Relaxed structures: Ca2MnBr6

One point defect at a time was put into a sheet of Ca2MnBr6: Ca vacancy; Mn-on-Ca antisite; Br vacancy (next to 3 Ca). The perfect cell has 27 atoms. Its lattice was held, and the atoms relaxed.

A neutral Ca vacancy in a sheet of Ca2MnBr6, 27-atom cell, spin-polarized, relaxed in r2SCAN:
26
Lattice="-2.3325 12.115 0 -9.3582 -8.0838 0 0 0 16.2389" pbc="T T F"
Br -8.704 -5.985 6.372
Br -9.526 -1.713 6.372
Br -5.375 -3.129 6.528
Br -5.99 0.911 6.474
Br -6.779 5.007 6.474
Br -2.883 3.633 6.683
Br -2.088 -0.455 6.803
Br -10.536 2.16 6.837
Br -3.662 7.724 6.803
Mn -9.888 -3.998 7.568
Ca -7.102 -1.207 7.891
Ca -8.598 6.561 7.891
Mn -1.657 8.182 8.24
Mn -2.388 11.98 8.24
Ca -3.931 1.398 8.286
Ca -4.686 5.319 8.286
Ca -3.207 -2.711 8.373
Br -8.055 -3.645 9.332
Br -8.969 0.429 9.479
Br -9.724 4.348 9.479
Br -1.264 1.532 9.581
Br -2.16 6.185 9.581
Br -4.883 -0.899 9.792
Br -6.423 7.098 9.792
Br -3.102 9.873 9.848
Br -4.871 3.25 10.131

A neutral Ca vacancy in a sheet of Ca2MnBr6, 27-atom cell, spin-polarized, relaxed in PBEsol:
26
Lattice="-2.296 11.9254 0 -9.2166 -7.9582 0 0 0 16.2389" pbc="T T F"
Br -8.597 -5.892 6.385
Br -9.404 -1.696 6.385
Br -5.284 -3.079 6.526
Br -5.888 0.896 6.469
Br -6.665 4.932 6.469
Br -2.839 3.576 6.688
Br -2.051 -0.447 6.815
Br -3.601 7.604 6.815
Br -10.387 2.123 6.854
Mn -9.748 -3.938 7.594
Ca -7.002 -1.194 7.879
Ca -8.475 6.459 7.879
Mn -1.63 8.054 8.238
Mn -2.35 11.792 8.238
Ca -3.87 1.376 8.292
Ca -4.614 5.236 8.292
Ca -3.158 -2.669 8.379
Br -7.945 -3.591 9.333
Br -8.834 0.438 9.459
Br -9.57 4.263 9.459
Br -1.23 1.521 9.557
Br -2.108 6.081 9.557
Br -4.832 -0.887 9.79
Br -6.346 6.98 9.79
Br -3.04 9.721 9.84
Br -4.751 3.208 10.152

A neutral Ca vacancy in a sheet of Ca2MnBr6, 27-atom cell, spin-polarized, relaxed in HSE06:
26
Lattice="-2.3484 12.1976 0 -9.4175 -8.138 0 0 0 16.2389" pbc="T T F"
Br -8.735 -6.043 6.336
Br -9.572 -1.698 6.336
Br -5.414 -3.151 6.544
Br -5.998 0.898 6.477
Br -6.801 5.071 6.477
Br -2.887 3.661 6.704
Br -2.098 -0.468 6.819
Br -3.687 7.787 6.819
Br -10.621 2.172 6.859
Mn -9.9 -4.014 7.443
Ca -7.151 -1.209 7.883
Ca -8.654 6.599 7.883
Ca -3.947 1.406 8.299
Ca -4.708 5.361 8.299
Mn -1.695 8.257 8.264
Mn -2.422 12.033 8.264
Ca -3.241 -2.732 8.388
Br -8.132 -3.674 9.282
Br -9.045 0.416 9.486
Br -9.81 4.387 9.486
Br -1.27 1.49 9.603
Br -2.192 6.276 9.603
Br -4.923 -0.904 9.789
Br -6.472 7.143 9.789
Br -3.145 9.936 9.869
Br -4.869 3.279 10.135

A neutral Mn-on-Ca antisite in a sheet of Ca2MnBr6, 27-atom cell, spin-polarized, relaxed in r2SCAN:
27
Lattice="-2.3325 12.115 0 -9.3582 -8.0838 0 0 0 16.2389" pbc="T T F"
Br -5.445 -3.142 6.536
Br -8.73 -5.872 6.619
Br -9.509 -1.827 6.619
Br -2.164 -0.408 6.6
Br -6.33 1.017 6.582
Br -10.137 2.236 6.646
Br -2.955 3.619 6.609
Br -7.055 4.782 6.582
Br -3.716 7.652 6.6
Ca -6.298 -5.439 8.096
Mn -10.134 -4.045 8.139
Ca -7.09 -1.326 8.096
Mn -10.88 0.018 8.111
Mn -7.867 2.673 8.087
Mn -11.65 4.021 8.111
Ca -5.383 9.434 8.134
Ca -3.87 1.367 8.151
Ca -4.641 5.371 8.151
Br -7.951 -3.625 9.642
Br -8.688 0.555 9.592
Br -1.398 1.812 9.625
Br -9.416 4.335 9.592
Br -2.18 5.875 9.625
Br -2.942 9.904 9.609
Br -4.7 -0.905 9.707
Br -5.645 3.101 9.659
Br -6.255 7.172 9.707

A neutral Mn-on-Ca antisite in a sheet of Ca2MnBr6, 27-atom cell, spin-polarized, relaxed in PBEsol:
27
Lattice="-2.296 11.9254 0 -9.2166 -7.9582 0 0 0 16.2389" pbc="T T F"
Br -5.362 -3.093 6.541
Br -8.614 -5.783 6.627
Br -9.38 -1.804 6.627
Br -2.116 -0.4 6.603
Br -6.241 1.011 6.587
Br -2.897 3.565 6.609
Br -6.95 4.694 6.587
Br -3.644 7.536 6.603
Br -9.983 2.2 6.668
Ca -6.209 -5.36 8.096
Mn -9.978 -3.982 8.136
Ca -6.99 -1.303 8.096
Mn -10.714 0.016 8.112
Ca -3.808 1.346 8.149
Mn -7.744 2.632 8.088
Mn -11.473 3.958 8.112
Ca -4.567 5.287 8.149
Ca -5.296 9.287 8.137
Br -7.843 -3.571 9.64
Br -8.565 0.557 9.585
Br -1.359 1.785 9.611
Br -9.276 4.253 9.585
Br -2.13 5.788 9.611
Br -2.882 9.751 9.601
Br -4.633 -0.89 9.707
Br -5.577 3.049 9.651
Br -6.163 7.057 9.707

A neutral Mn-on-Ca antisite in a sheet of Ca2MnBr6, 27-atom cell, spin-polarized, relaxed in HSE06:
27
Lattice="-2.3484 12.1976 0 -9.4175 -8.138 0 0 0 16.2389" pbc="T T F"
Br -5.48 -3.163 6.546
Br -8.785 -5.912 6.626
Br -9.57 -1.838 6.626
Br -2.18 -0.409 6.611
Br -6.369 1.024 6.591
Br -10.203 2.252 6.648
Br -2.975 3.644 6.621
Br -7.099 4.817 6.591
Br -3.741 7.702 6.611
Ca -6.339 -5.477 8.093
Ca -7.136 -1.334 8.093
Mn -10.948 0.02 8.111
Mn -7.919 2.692 8.084
Mn -11.724 4.048 8.111
Mn -0.782 4.066 8.142
Ca -5.417 9.499 8.134
Ca -3.894 1.377 8.154
Ca -4.67 5.407 8.154
Br -8 -3.649 9.631
Br -8.743 0.559 9.583
Br -1.409 1.825 9.62
Br -9.476 4.366 9.583
Br -2.196 5.914 9.62
Br -2.961 9.971 9.601
Br -4.73 -0.911 9.694
Br -5.679 3.123 9.65
Br -6.296 7.221 9.694

A neutral Br vacancy (next to 3 Ca) in a sheet of Ca2MnBr6, 27-atom cell, spin-polarized, relaxed in r2SCAN:
26
Lattice="-2.3325 12.115 0 -9.3582 -8.0838 0 0 0 16.2389" pbc="T T F"
Br -5.506 -3.205 6.528
Br -2.218 -0.427 6.48
Br -6.303 0.931 6.528
Br -2.962 3.646 6.518
Br -3.729 7.63 6.518
Br -8.688 -5.877 6.603
Br -10.249 2.231 6.603
Br -9.526 -1.834 6.658
Mn -10.107 -4.075 8.146
Ca -7.126 -1.372 8.111
Mn -10.898 0.031 8.146
Mn -0.04 -0.008 8.055
Ca -3.813 1.366 8.052
Ca -5.366 9.431 8.052
Ca -6.514 -5.245 8.267
Ca -7.996 2.452 8.267
Ca -4.249 5.464 8.263
Br -5.528 3.234 9.519
Br -6.265 7.059 9.519
Br -4.682 -0.901 9.635
Br -1.427 1.806 9.583
Br -9.443 4.464 9.621
Br -2.987 9.908 9.583
Br -7.979 -3.532 9.835
Br -8.72 0.317 9.835
Br -2.032 5.891 9.775

A neutral Br vacancy (next to 3 Ca) in a sheet of Ca2MnBr6, 27-atom cell, spin-polarized, relaxed in PBEsol:
26
Lattice="-2.296 11.9254 0 -9.2166 -7.9582 0 0 0 16.2389" pbc="T T F"
Br -5.417 -3.165 6.531
Br -2.167 -0.417 6.488
Br -6.205 0.927 6.531
Br -2.895 3.588 6.519
Br -3.652 7.519 6.519
Br -8.582 -5.789 6.615
Br -10.118 2.188 6.615
Br -9.398 -1.809 6.662
Mn -9.957 -3.998 8.148
Ca -7.018 -1.351 8.098
Mn -10.73 0.015 8.148
Mn -0.043 -0.008 8.065
Ca -3.747 1.347 8.059
Ca -5.275 9.284 8.059
Ca -4.172 5.38 8.247
Ca -6.429 -5.171 8.265
Ca -7.89 2.414 8.265
Br -5.447 3.188 9.517
Br -6.17 6.943 9.517
Br -4.613 -0.888 9.634
Br -1.385 1.787 9.577
Br -9.326 4.388 9.635
Br -2.919 9.752 9.577
Br -7.871 -3.471 9.826
Br -8.597 0.3 9.826
Br -1.98 5.803 9.759
